Relaxed structures: InGaSe2

In InGaSe2, a fraction x of the Se atoms was replaced by Te. Every composition used one cell of 8 atoms with 4 of these sites, and the atoms and the lattice relaxed.

InGaSe2 (I4/mcm), unstable to distortion according to a learned potential, relaxed in PBEsol:
{"group": "I4/mcm", "cell": {"a": 7.906, "c": 6.282}, "sites": [["Ga", "4b", 0, 0.5, 0.25], ["In", "4a", 0, 0, 0.25], ["Se", "8h", 0.1667, 0.3333, 0.5]]}

In2Ga2TeSe3 (Fmm2), unstable to distortion according to a learned potential, relaxed in PBEsol:
{"group": "Fmm2", "cell": {"a": 6.37, "b": 11.426, "c": 11.285}, "sites": [["Ga", "8d", 0.244, 0, 0.4957], ["In", "8b", 0.25, 0.25, 0.2501], ["Se", "4a", 0, 0, 0.8351], ["Se", "8c", 0, 0.1649, 0.497], ["Te", "4a", 0, 0, 0.1793]]}

In2Ga2Te3Se (Fmm2), unstable to distortion according to a learned potential, relaxed in PBEsol:
{"group": "Fmm2", "cell": {"a": 6.571, "b": 11.531, "c": 11.662}, "sites": [["Ga", "8d", 0.2429, 0, 0.5036], ["In", "8b", 0.25, 0.25, 0.252], ["Se", "4a", 0, 0, 0.6621], ["Te", "4a", 0, 0, 0.3211], ["Te", "8c", 0, 0.1771, 0.0028]]}
